Crystal record: ZrHgSe2 (R3m)

The starting structure is a calculated one from the Alexandria database (agm003144634).

How was it computed?
Structure relaxed by PBEsol in our DFT code. Also run on that structure: the hybrid HSE06 (VASP) and HLE17 (VASP). Relaxed separately: the machine-learned potential PET-MAD-S 1.6.

Computing times, on virtual CPUs of a shared AMD EPYC server
Method | k-points | One run
PBEsol (our DFT code) | 11×11×11 | 74 s on 1 CPU
HLE17 (VASP) | 11×11×11 | not given
r2SCAN (VASP) | 11×11×11 | not given
HSE06 (VASP) | 6×6×6 | not given
r2SCANh (our DFT code) | 5×5×5 | 1.9 min on 2 CPUs
r2SCANh (VASP) | 5×5×5 | not given
PET-MAD-S 1.6 | n/a | under 1 s on 1 CPU
One run is the wall time to compute the 4-atom cell from scratch, at fixed geometry with those k-points, plus any analysis of its bands, orbitals and charges, which differs between methods. Semilocal runs correct the energies, forces and stresses of r2SCANh (our DFT code) and r2SCANh (VASP) for a coarse k-mesh, and a single run's time leaves them out.

Spin-orbit coupling is left out of the properties listed below, though the crystal holds Hg. HLE17 is the meta-GGA TPSS with its exchange raised by a quarter and its correlation halved, for band gaps.

What does the calculation predict?
Property | Method and value
Band gap (eV) | PBEsol gives 0.04, HSE06 gives 0.53, HLE17 gives 0.19
Formation energy (eV/atom) | PBEsol gives −0.957, PET-MAD-S 1.6 gives −1.147
Volume per atom (Å³) | PBEsol gives 25.97, PET-MAD-S 1.6 gives 29.11
Bulk modulus (GPa) | PBEsol gives 21
Shear modulus (GPa) | PBEsol gives 9
Highest TO phonon at Γ (cm⁻¹) | PBEsol gives 254, PET-MAD-S 1.6 gives 257

The hybrid r2SCANh in the program VASP disagrees on the band gap, giving 0.97 eV. The hybrid r2SCANh in our DFT code disagrees on the band gap, giving 0.95 eV.

What is known of its stability?
At 0 K, PBEsol finds no imaginary vibration at the zone centre, though PET-MAD-S 1.6 finds a vibration that is very soft or unstable.

Where are the atoms?
data_ZrHgSe2
_symmetry_space_group_name_H-M 'R3m'
_symmetry_Int_Tables_number 160
_cell_length_a 3.691
_cell_length_b 3.691
_cell_length_c 26.409
_cell_angle_alpha 90
_cell_angle_beta 90
_cell_angle_gamma 120
loop_
_atom_site_label
_atom_site_fract_x
_atom_site_fract_y
_atom_site_fract_z
Se1 0 0 0.4122
Se2 0 0 0.2011
Zr1 0 0 0.8066
Hg1 0 0 0.9766

Zr has 6 Se at 2.67 Å.